Trigonal Li2CuAgF4 from first principles

This crystal was built from LiAgF2 (Cm; itself made from LiF by substitution) by relaxing it anew from a structure of space group P63/mmc, then making a 2 + 2 superlattice of Ag and Cu (0001) planes (on the ordered crystal's own axes).

Method
VASP relaxed the cell in PBEsol, with PBE PAW potentials (Li_sv, F, Cu, Ag), a 520 eV cutoff, Gaussian smearing of 0.1 eV. A copy was also relaxed with the machine-learned potential PET-MAD-S 1.6.

Computing times, on virtual CPUs of a shared server
Method | k-points | One run
PBEsol (VASP) | 14×14×2 | 4.5 min on 2 CPUs
PET-MAD-S 1.6 | n/a | under 1 s on 1 CPU
One run is the wall time to compute the 16-atom cell from scratch, at fixed geometry with those k-points, plus any analysis of its bands, orbitals and charges, which differs between methods.

A machine-learned potential finds that this structure, once disturbed, distorts and gains at least 92 meV per atom. The density of states is a broadened average over interpolated bands, and can be 20% or more from the value at the Fermi level itself. The orbitals' densities at the program's own Fermi level add up to more than the PBEsol density of states. Two such values in three are over 10% too low, and some by half. A review of the runs doubts the density of states, as the average over energy may be centred away from the program's own Fermi level.

Structure
Trigonal, P-3m1 (No. 164), with a = 2.883 Å, c = 22.272 Å
Li 2c (0, 0, 0.2603), 1a (0, 0, 0), 1b (0, 0, 1/2)
F 2d (2/3, 1/3, 0.3136), 2d (1/3, 2/3, 0.2137), 2d (1/3, 2/3, 0.0497), 2d (2/3, 1/3, 0.4500)
Cu 2d (1/3, 2/3, 0.3806)
Ag 2d (2/3, 1/3, 0.1307)

Stability
At 0 K, PET-MAD-S 1.6 finds it unstable, with imaginary vibration at the zone centre (down to 61i cm⁻¹).

Properties
Formation energy (eV/atom): PBEsol gives −1.896, PET-MAD-S 1.6 gives −2.135
Volume per atom (Å³): PBEsol gives 10.02, PET-MAD-S 1.6 gives 10.22
Density of states within 0.4 eV of E_F (states/eV per atom): PBEsol gives 0.22

It has no band gap in PBEsol, and the states at the Fermi level are mainly Cu d, F p and Ag s.